TlPbTeI (R3m)

TlPbTeI was modelled from TlPbTeCl (R3m) by replacing Cl by I.

The geometry is from r2SCAN (VASP, 450 eV cutoff) under symmetry constraints. Single-point runs followed with the hybrid HSE06 (VASP). Values from PBEsol (VASP) follow a separate relaxation.

Computing times, on virtual CPUs of a shared Intel Xeon server
Method | k-points | One run
r2SCAN (VASP) | 7×7×7 | 2.1 min on 1 CPU
PBEsol (VASP) | 7×7×7 | 44 s on 1 CPU
MGGAC (VASP) | 7×7×7 | 1.9 min on 1 CPU
rSCAN (VASP) | 7×7×7 | 4.3 min on 1 CPU
HSE06 (VASP) | 4×4×4 | 3.1 min on 4 CPUs
DSH (VASP) | 4×4×4 | 3.5 min on 4 CPUs
One run is the wall time to compute the 4-atom cell from scratch, at fixed geometry with those k-points, plus any analysis of its bands, orbitals and charges, which differs between methods. One run of DSH (VASP) leaves out the run for its permittivity.

Spin-orbit coupling is left out of the properties listed below, though the crystal holds I, Pb, Te and Tl. The formation energy's elemental references include the I2 molecule. For the thermal conductivity, force constants were fitted to randomly displaced supercells, with k-meshes of their own, for the phonons' Boltzmann equation with three-phonon, four-phonon and isotope scattering. The crystal is perfect, ordered and at its 0 K volume, and conduction and scattering by electrons are left out. With r2SCAN or PBEsol, half of about 90 measured crystals came within a fifth and nine in ten within a factor of 2, not counting the softest and most anharmonic, for which no value is given. Heat that tunnels between modes is added, by Wigner's formula. Where no program gave Born charges under r2SCAN, PBEsol's were used, which in eleven tests changed a value by up to 4%. Where vibrations are sensitive to thermal motion, as here, PBEsol has typically come out a sixth too low.

The crystal is trigonal (R3m). Its primitive cell in POSCAR format:
TlPbTeI
1.0
-4.6436 0 0
2.3218 -4.0215 0
2.3218 1.3405 8.4206
I Te Tl Pb
1 1 1 1
Direct
0.4891 0.2446 0.7337
0.8502 0.4251 0.2752
0.0136 0.0068 0.0203
0.6485 0.8243 0.4728

At 0 K, r2SCAN finds no imaginary vibration at the zone centre.

Band gap (eV): r2SCAN gives 1.34, HSE06 gives 1.53, PBEsol gives 0.87
Formation energy (eV/atom): r2SCAN gives −0.653, PBEsol gives −0.516
Volume per atom (Å³): r2SCAN gives 39.31, PBEsol gives 37.04
Mean lattice thermal conductivity at 300 K (W/(m K)): r2SCAN gives 0.428